Relaxed structures: ScNi4Ga

In ScNi4Ga, one Ni atom in 16 was replaced by Mn, Co or Au. All runs used one cell of 24 atoms, in which the atoms and the lattice relaxed.

ScNi4Ga (F-43m), relaxed in r2SCAN+rVV10:
{"group": "F-43m", "cell": {"a": 6.68}, "sites": [["Ga", "4c", 0.25, 0.25, 0.25], ["Ni", "16e", 0.1242, 0.1242, 0.6242], ["Sc", "4a", 0, 0, 0]]}

ScNi4Ga (F-43m), relaxed in HSE06:
{"group": "F-43m", "cell": {"a": 6.711}, "sites": [["Ga", "4c", 0.25, 0.25, 0.25], ["Ni", "16e", 0.1242, 0.1242, 0.6242], ["Sc", "4a", 0, 0, 0]]}

Mn substituting for Ni in ScNi4Ga (F-43m), 1 in 16, spin-polarized, relaxed in r2SCAN:
{"group": "R3m", "cell": {"a": 9.548, "c": 11.595}, "sites": [["Ga", "3a", 0, 0, 0.7533], ["Ga", "9b", 0.0023, 0.5012, 0.7477], ["Mn", "3a", 0, 0, 0.3776], ["Ni", "9b", 0.0839, 0.1677, 0.5414], ["Ni", "9b", 0.1686, 0.3373, 0.7092], ["Ni", "9b", 0.1694, 0.0847, 0.2115], ["Ni", "18c", 0.0011, 0.2498, 0.8739], ["Sc", "3a", 0, 0, 0.001], ["Sc", "9b", 0.1708, 0.3416, 0.3318]]}

Mn substituting for Ni in ScNi4Ga (F-43m), 1 in 16, spin-polarized, relaxed in PBEsol:
{"group": "R3m", "cell": {"a": 9.49, "c": 11.548}, "sites": [["Ga", "3a", 0, 0, 0.7527], ["Ga", "9b", 0.0004, 0.5002, 0.7476], ["Mn", "3a", 0, 0, 0.3775], ["Ni", "9b", 0.0838, 0.1676, 0.5396], ["Ni", "9b", 0.1683, 0.3365, 0.7092], ["Ni", "9b", 0.1689, 0.0844, 0.2127], ["Ni", "18c", 0.001, 0.2498, 0.8742], ["Sc", "3a", 0, 0, 0.0018], ["Sc", "9b", 0.1705, 0.3409, 0.3319]]}

Mn substituting for Ni in ScNi4Ga (F-43m), 1 in 16, spin-polarized, relaxed in r2SCAN+rVV10:
{"group": "R3m", "cell": {"a": 9.514, "c": 11.557}, "sites": [["Ga", "3a", 0, 0, 0.7531], ["Ga", "9b", 0.0024, 0.5012, 0.7478], ["Mn", "3a", 0, 0, 0.3775], ["Ni", "9b", 0.0839, 0.1677, 0.5413], ["Ni", "9b", 0.1686, 0.3371, 0.7092], ["Ni", "9b", 0.1694, 0.0847, 0.2114], ["Ni", "18c", 0.0011, 0.2498, 0.8739], ["Sc", "3a", 0, 0, 0.001], ["Sc", "9b", 0.1707, 0.3414, 0.3319]]}

Mn substituting for Ni in ScNi4Ga (F-43m), 1 in 16, spin-polarized, relaxed in HSE06 (doubtful):
{"group": "R3m", "cell": {"a": 9.707, "c": 11.55}, "sites": [["Ga", "3a", 0, 0, 0.7508], ["Ga", "9b", 0.0025, 0.5013, 0.7485], ["Mn", "3a", 0, 0, 0.3852], ["Ni", "9b", 0.0844, 0.1688, 0.5513], ["Ni", "9b", 0.1685, 0.0843, 0.2156], ["Ni", "9b", 0.177, 0.354, 0.7066], ["Ni", "18c", 0.0014, 0.2496, 0.8677], ["Sc", "3a", 0, 0, 0.9967], ["Sc", "9b", 0.1699, 0.3398, 0.3317]]}

Co substituting for Ni in ScNi4Ga (F-43m), 1 in 16, relaxed in r2SCAN:
{"group": "R3m", "cell": {"a": 9.467, "c": 11.619}, "sites": [["Co", "3a", 0, 0, 0.3766], ["Ga", "3a", 0, 0, 0.7502], ["Ga", "9b", 0.1682, 0.3363, 0.0823], ["Ni", "9b", 0.0828, 0.1657, 0.5402], ["Ni", "9b", 0.1669, 0.3338, 0.7094], ["Ni", "9b", 0.1676, 0.0838, 0.2097], ["Ni", "18c", 0.0011, 0.2506, 0.8748], ["Sc", "3a", 0, 0, 0.0011], ["Sc", "9b", 0.1673, 0.3345, 0.333]]}

Co substituting for Ni in ScNi4Ga (F-43m), 1 in 16, relaxed in PBEsol:
{"group": "R3m", "cell": {"a": 9.435, "c": 11.575}, "sites": [["Co", "3a", 0, 0, 0.377], ["Ga", "3a", 0, 0, 0.7501], ["Ga", "9b", 0.1681, 0.3362, 0.0824], ["Ni", "9b", 0.0829, 0.1658, 0.5409], ["Ni", "9b", 0.1675, 0.0837, 0.2102], ["Ni", "9b", 0.1677, 0.3353, 0.709], ["Ni", "18c", 0.001, 0.2505, 0.8742], ["Sc", "3a", 0, 0, 0.0009], ["Sc", "9b", 0.1672, 0.3344, 0.3331]]}

Co substituting for Ni in ScNi4Ga (F-43m), 1 in 16, relaxed in r2SCAN+rVV10:
{"group": "R3m", "cell": {"a": 9.435, "c": 11.58}, "sites": [["Co", "3a", 0, 0, 0.3766], ["Ga", "3a", 0, 0, 0.7501], ["Ga", "9b", 0.1681, 0.3362, 0.0823], ["Ni", "9b", 0.0828, 0.1657, 0.5402], ["Ni", "9b", 0.1669, 0.3337, 0.7094], ["Ni", "9b", 0.1676, 0.0838, 0.2096], ["Ni", "18c", 0.0011, 0.2506, 0.8748], ["Sc", "3a", 0, 0, 0.0011], ["Sc", "9b", 0.1673, 0.3345, 0.333]]}

Co substituting for Ni in ScNi4Ga (F-43m), 1 in 16, relaxed in HSE06:
{"group": "R3m", "cell": {"a": 9.477, "c": 11.637}, "sites": [["Co", "3a", 0, 0, 0.3766], ["Ga", "3a", 0, 0, 0.7498], ["Ga", "9b", 0.1681, 0.3362, 0.082], ["Ni", "9b", 0.0001, 0.5001, 0.3763], ["Ni", "9b", 0.0828, 0.1655, 0.5396], ["Ni", "9b", 0.1677, 0.0838, 0.2102], ["Ni", "18c", 0.0012, 0.2509, 0.8751], ["Sc", "3a", 0, 0, 0.0004], ["Sc", "9b", 0.1671, 0.3343, 0.3329]]}

Au substituting for Ni in ScNi4Ga (F-43m), 1 in 16, relaxed in r2SCAN:
{"group": "R3m", "cell": {"a": 9.523, "c": 11.869}, "sites": [["Au", "3a", 0, 0, 0.3767], ["Ga", "3a", 0, 0, 0.7507], ["Ga", "9b", 0.0159, 0.5079, 0.7556], ["Ni", "9b", 0.0833, 0.1666, 0.5519], ["Ni", "9b", 0.1678, 0.0839, 0.1995], ["Ni", "9b", 0.1692, 0.3384, 0.7072], ["Ni", "18c", 0.0012, 0.2511, 0.872], ["Sc", "3a", 0, 0, 0.9926], ["Sc", "9b", 0.1682, 0.3364, 0.3353]]}

Au substituting for Ni in ScNi4Ga (F-43m), 1 in 16, relaxed in PBEsol:
{"group": "R3m", "cell": {"a": 9.491, "c": 11.811}, "sites": [["Au", "3a", 0, 0, 0.3769], ["Ga", "3a", 0, 0, 0.7507], ["Ga", "9b", 0.015, 0.5075, 0.7545], ["Ni", "9b", 0.0834, 0.1668, 0.5518], ["Ni", "9b", 0.1679, 0.084, 0.2002], ["Ni", "9b", 0.1692, 0.3385, 0.7073], ["Ni", "18c", 0.001, 0.2508, 0.8722], ["Sc", "3a", 0, 0, 0.9931], ["Sc", "9b", 0.1682, 0.3364, 0.335]]}

Au substituting for Ni in ScNi4Ga (F-43m), 1 in 16, relaxed in r2SCAN+rVV10:
{"group": "R3m", "cell": {"a": 9.492, "c": 11.824}, "sites": [["Au", "3a", 0, 0, 0.3766], ["Ga", "3a", 0, 0, 0.7509], ["Ga", "9b", 0.0153, 0.5076, 0.7551], ["Ni", "9b", 0.0833, 0.1666, 0.5517], ["Ni", "9b", 0.1679, 0.084, 0.1996], ["Ni", "9b", 0.169, 0.3379, 0.7073], ["Ni", "18c", 0.0012, 0.251, 0.8722], ["Sc", "3a", 0, 0, 0.9929], ["Sc", "9b", 0.1682, 0.3363, 0.3351]]}

Au substituting for Ni in ScNi4Ga (F-43m), 1 in 16, relaxed in HSE06:
{"group": "R3m", "cell": {"a": 9.529, "c": 11.907}, "sites": [["Au", "3a", 0, 0, 0.3783], ["Ga", "3a", 0, 0, 0.7517], ["Ga", "9b", 0.0152, 0.5076, 0.7565], ["Ni", "9b", 0.0832, 0.1665, 0.5535], ["Ni", "9b", 0.1674, 0.0837, 0.2008], ["Ni", "9b", 0.1715, 0.343, 0.7063], ["Ni", "18c", 0.0011, 0.2509, 0.8699], ["Sc", "3a", 0, 0, 0.9926], ["Sc", "9b", 0.1685, 0.3369, 0.3355]]}
